Relaxed structures: PtAl

A uniaxial stress strained PtAl along [111]. Positive strain is tensile. The atoms and the rest of the lattice relaxed, so that the only stress is the imposed one.

PtAl (P213), relaxed in AM05 (VASP):
{"group": "P2_13", "cell": {"a": 4.861}, "sites": [["Al", "4a", 0.0944, 0.5944, 0.9056], ["Pt", "4a", 0.0964, 0.0964, 0.0964]]}

PtAl (P213), +1.2% uniaxial strain along [111], relaxed in r2SCAN (our DFT code):
{"group": "R3", "cell": {"a": 6.873, "c": 8.551}, "sites": [["Al", "3a", 0, 0, 0.0945], ["Al", "9b", 0.1044, 0.3963, 0.3021], ["Pt", "3a", 0, 0, 0.4049], ["Pt", "9b", 0.0396, 0.7705, 0.8648]]}

PtAl (P213), +1.2% uniaxial strain along [111], relaxed in PBEsol (our DFT code):
{"group": "R3", "cell": {"a": 6.858, "c": 8.533}, "sites": [["Al", "3a", 0, 0, 0.0946], ["Al", "9b", 0.1043, 0.3963, 0.3021], ["Pt", "3a", 0, 0, 0.4041], ["Pt", "9b", 0.0384, 0.77, 0.865]]}

PtAl (P213), +1.2% uniaxial strain along [111], relaxed in AM05 (VASP):
{"group": "R3", "cell": {"a": 6.848, "c": 8.52}, "sites": [["Al", "3a", 0, 0, 0.5948], ["Al", "9b", 0.1043, 0.3965, 0.802], ["Pt", "3a", 0, 0, 0.9037], ["Pt", "9b", 0.038, 0.7698, 0.3652]]}

PtAl (P213), +1.2% uniaxial strain along [111], relaxed in r2SCAN-L (VASP):
{"group": "R3", "cell": {"a": 6.898, "c": 8.583}, "sites": [["Al", "3a", 0, 0, 0.5941], ["Al", "9b", 0.1047, 0.396, 0.8022], ["Pt", "3a", 0, 0, 0.9062], ["Pt", "9b", 0.0413, 0.7713, 0.3643]]}

PtAl (P213), +1.2% uniaxial strain along [111], relaxed in TPSS (VASP):
{"group": "R3", "cell": {"a": 6.894, "c": 8.578}, "sites": [["Al", "3a", 0, 0, 0.5947], ["Al", "9b", 0.1043, 0.3965, 0.8021], ["Pt", "3a", 0, 0, 0.9041], ["Pt", "9b", 0.0387, 0.77, 0.365]]}

PtAl (P213), +1.2% uniaxial strain along [111], relaxed in HSE06 (our DFT code):
{"group": "R3", "cell": {"a": 6.864, "c": 8.54}, "sites": [["Al", "3a", 0, 0, 0.5941], ["Al", "9b", 0.1044, 0.3961, 0.8023], ["Pt", "3a", 0, 0, 0.9027], ["Pt", "9b", 0.0367, 0.7689, 0.3654]]}

PtAl (P213), +2.4% uniaxial strain along [111], relaxed in r2SCAN (our DFT code):
{"group": "R3", "cell": {"a": 6.847, "c": 8.652}, "sites": [["Al", "3a", 0, 0, 0.5948], ["Al", "9b", 0.1048, 0.3964, 0.8023], ["Pt", "3a", 0, 0, 0.9051], ["Pt", "9b", 0.0395, 0.771, 0.3645]]}

PtAl (P213), +2.4% uniaxial strain along [111], relaxed in PBEsol (our DFT code):
{"group": "R3", "cell": {"a": 6.833, "c": 8.634}, "sites": [["Al", "3a", 0, 0, 0.0949], ["Al", "9b", 0.1047, 0.3963, 0.3022], ["Pt", "3a", 0, 0, 0.4043], ["Pt", "9b", 0.0382, 0.7705, 0.8647]]}

PtAl (P213), +2.4% uniaxial strain along [111], relaxed in AM05 (VASP):
{"group": "R3", "cell": {"a": 6.823, "c": 8.621}, "sites": [["Al", "3a", 0, 0, 0.5951], ["Al", "9b", 0.1047, 0.3966, 0.8022], ["Pt", "3a", 0, 0, 0.9038], ["Pt", "9b", 0.0378, 0.7704, 0.3648]]}

PtAl (P213), +2.4% uniaxial strain along [111], relaxed in r2SCAN-L (VASP):
{"group": "R3", "cell": {"a": 6.872, "c": 8.684}, "sites": [["Al", "3a", 0, 0, 0.5944], ["Al", "9b", 0.1052, 0.3962, 0.8024], ["Pt", "3a", 0, 0, 0.9064], ["Pt", "9b", 0.0413, 0.7717, 0.364]]}

PtAl (P213), +2.4% uniaxial strain along [111], relaxed in TPSS (VASP):
{"group": "R3", "cell": {"a": 6.869, "c": 8.68}, "sites": [["Al", "3a", 0, 0, 0.595], ["Al", "9b", 0.1047, 0.3966, 0.8023], ["Pt", "3a", 0, 0, 0.9043], ["Pt", "9b", 0.0385, 0.7705, 0.3647]]}

PtAl (P213), +2.4% uniaxial strain along [111], relaxed in HSE06 (our DFT code):
{"group": "R3", "cell": {"a": 6.84, "c": 8.641}, "sites": [["Al", "3a", 0, 0, 0.0943], ["Al", "9b", 0.1047, 0.3961, 0.3025], ["Pt", "3a", 0, 0, 0.4029], ["Pt", "9b", 0.0365, 0.7692, 0.8651]]}

PtAl (P213), +3.6% uniaxial strain along [111], relaxed in r2SCAN (our DFT code):
{"group": "R3", "cell": {"a": 6.823, "c": 8.754}, "sites": [["Al", "3a", 0, 0, 0.0949], ["Al", "9b", 0.1052, 0.3965, 0.3024], ["Pt", "3a", 0, 0, 0.4053], ["Pt", "9b", 0.0394, 0.7714, 0.8642]]}

PtAl (P213), +3.6% uniaxial strain along [111], relaxed in PBEsol (our DFT code):
{"group": "R3", "cell": {"a": 6.808, "c": 8.736}, "sites": [["Al", "3a", 0, 0, 0.5951], ["Al", "9b", 0.105, 0.3963, 0.8024], ["Pt", "3a", 0, 0, 0.9046], ["Pt", "9b", 0.0381, 0.771, 0.3644]]}

PtAl (P213), +3.6% uniaxial strain along [111], relaxed in AM05 (VASP):
{"group": "R3", "cell": {"a": 6.798, "c": 8.722}, "sites": [["Al", "3a", 0, 0, 0.0953], ["Al", "9b", 0.105, 0.3966, 0.3024], ["Pt", "3a", 0, 0, 0.4041], ["Pt", "9b", 0.0377, 0.7709, 0.8645]]}

PtAl (P213), +3.6% uniaxial strain along [111], relaxed in r2SCAN-L (VASP):
{"group": "R3", "cell": {"a": 6.847, "c": 8.786}, "sites": [["Al", "3a", 0, 0, 0.0944], ["Al", "9b", 0.1056, 0.3963, 0.3026], ["Pt", "3a", 0, 0, 0.4067], ["Pt", "9b", 0.0413, 0.7721, 0.8637]]}

PtAl (P213), +3.6% uniaxial strain along [111], relaxed in TPSS (VASP):
{"group": "R3", "cell": {"a": 6.844, "c": 8.781}, "sites": [["Al", "3a", 0, 0, 0.0951], ["Al", "9b", 0.105, 0.3967, 0.3025], ["Pt", "3a", 0, 0, 0.4045], ["Pt", "9b", 0.0384, 0.7709, 0.8643]]}

PtAl (P213), +3.6% uniaxial strain along [111], relaxed in HISS (our DFT code):
{"group": "R3", "cell": {"a": 6.797, "c": 8.715}, "sites": [["Al", "3a", 0, 0, 0.0945], ["Al", "9b", 0.1049, 0.3961, 0.3027], ["Pt", "3a", 0, 0, 0.4022], ["Pt", "9b", 0.0352, 0.769, 0.865]]}

PtAl (P213), +3.6% uniaxial strain along [111], relaxed in HSE06 (our DFT code):
{"group": "R3", "cell": {"a": 6.816, "c": 8.742}, "sites": [["Al", "3a", 0, 0, 0.0945], ["Al", "9b", 0.1049, 0.3961, 0.3027], ["Pt", "3a", 0, 0, 0.4032], ["Pt", "9b", 0.0364, 0.7695, 0.8647]]}

PtAl (P213), +3.6% uniaxial strain along [111], other dimensions held, relaxed in r2SCAN (our DFT code):
{"group": "R3", "cell": {"a": 6.899, "c": 8.754}, "sites": [["Al", "3a", 0, 0, 0.5945], ["Al", "9b", 0.105, 0.396, 0.8024], ["Pt", "3a", 0, 0, 0.9053], ["Pt", "9b", 0.0395, 0.7712, 0.3643]]}

PtAl (P213), +3.6% uniaxial strain along [111], other dimensions held, relaxed in PBEsol (our DFT code):
{"group": "R3", "cell": {"a": 6.885, "c": 8.736}, "sites": [["Al", "3a", 0, 0, 0.0947], ["Al", "9b", 0.1049, 0.3959, 0.3023], ["Pt", "3a", 0, 0, 0.4044], ["Pt", "9b", 0.038, 0.7707, 0.8646]]}

PtAl (P213), +3.6% uniaxial strain along [111], other dimensions held, relaxed in AM05 (VASP):
{"group": "R3", "cell": {"a": 6.874, "c": 8.722}, "sites": [["Al", "3a", 0, 0, 0.0949], ["Al", "9b", 0.1049, 0.3962, 0.3023], ["Pt", "3a", 0, 0, 0.4039], ["Pt", "9b", 0.0376, 0.7705, 0.8648]]}

PtAl (P213), +3.6% uniaxial strain along [111], other dimensions held, relaxed in r2SCAN-L (VASP):
{"group": "R3", "cell": {"a": 6.925, "c": 8.786}, "sites": [["Al", "3a", 0, 0, 0.5941], ["Al", "9b", 0.1052, 0.3959, 0.8025], ["Pt", "3a", 0, 0, 0.9069], ["Pt", "9b", 0.0416, 0.772, 0.3638]]}

PtAl (P213), +3.6% uniaxial strain along [111], other dimensions held, relaxed in TPSS (VASP):
{"group": "R3", "cell": {"a": 6.921, "c": 8.781}, "sites": [["Al", "3a", 0, 0, 0.0947], ["Al", "9b", 0.1049, 0.3963, 0.3024], ["Pt", "3a", 0, 0, 0.4044], ["Pt", "9b", 0.0385, 0.7706, 0.8646]]}

PtAl (P213), +3.6% uniaxial strain along [111], other dimensions held, relaxed in HSE06 (our DFT code):
{"group": "R3", "cell": {"a": 6.89, "c": 8.742}, "sites": [["Al", "3a", 0, 0, 0.594], ["Al", "9b", 0.1049, 0.3957, 0.8026], ["Pt", "3a", 0, 0, 0.9028], ["Pt", "9b", 0.0361, 0.7691, 0.3651]]}
